Relaxed structures: Mg2Sn

Hydrostatic pressure was applied to Mg2Sn. The atoms and the lattice relaxed at each pressure.

Mg2Sn (Fm-3m), relaxed in LDA (GPAW):
{"group": "Fm-3m", "cell": {"a": 6.66}, "sites": [["Mg", "8c", 0.25, 0.25, 0.25], ["Sn", "4a", 0, 0, 0]]}

Mg2Sn (Fm-3m), at 0.5 GPa, relaxed in PBEsol (VASP):
{"group": "Fm-3m", "cell": {"a": 6.717}, "sites": [["Mg", "8c", 0.25, 0.25, 0.25], ["Sn", "4a", 0, 0, 0]]}

Mg2Sn (Fm-3m), at 0.5 GPa, relaxed in LDA (GPAW):
{"group": "Fm-3m", "cell": {"a": 6.637}, "sites": [["Mg", "8c", 0.25, 0.25, 0.25], ["Sn", "4a", 0, 0, 0]]}

Mg2Sn (Fm-3m), at 0.5 GPa, relaxed in PBE (SIESTA):
{"group": "Fm-3m", "cell": {"a": 6.792}, "sites": [["Mg", "8c", 0.25, 0.25, 0.25], ["Sn", "4a", 0, 0, 0]]}

Mg2Sn (Fm-3m), at 1 GPa, relaxed in PBEsol (VASP):
{"group": "Fm-3m", "cell": {"a": 6.693}, "sites": [["Mg", "8c", 0.25, 0.25, 0.25], ["Sn", "4a", 0, 0, 0]]}

Mg2Sn (Fm-3m), at 1 GPa, relaxed in LDA (GPAW):
{"group": "Fm-3m", "cell": {"a": 6.615}, "sites": [["Mg", "8c", 0.25, 0.25, 0.25], ["Sn", "4a", 0, 0, 0]]}

Mg2Sn (Fm-3m), at 2 GPa, relaxed in PBEsol (VASP):
{"group": "Fm-3m", "cell": {"a": 6.649}, "sites": [["Mg", "8c", 0.25, 0.25, 0.25], ["Sn", "4a", 0, 0, 0]]}

Mg2Sn (Fm-3m), at 2 GPa, relaxed in LDA (GPAW):
{"group": "Fm-3m", "cell": {"a": 6.573}, "sites": [["Mg", "8c", 0.25, 0.25, 0.25], ["Sn", "4a", 0, 0, 0]]}

Mg2Sn (Fm-3m), at 2 GPa, relaxed in PBE (SIESTA):
{"group": "Fm-3m", "cell": {"a": 6.727}, "sites": [["Mg", "8c", 0.25, 0.25, 0.25], ["Sn", "4a", 0, 0, 0]]}
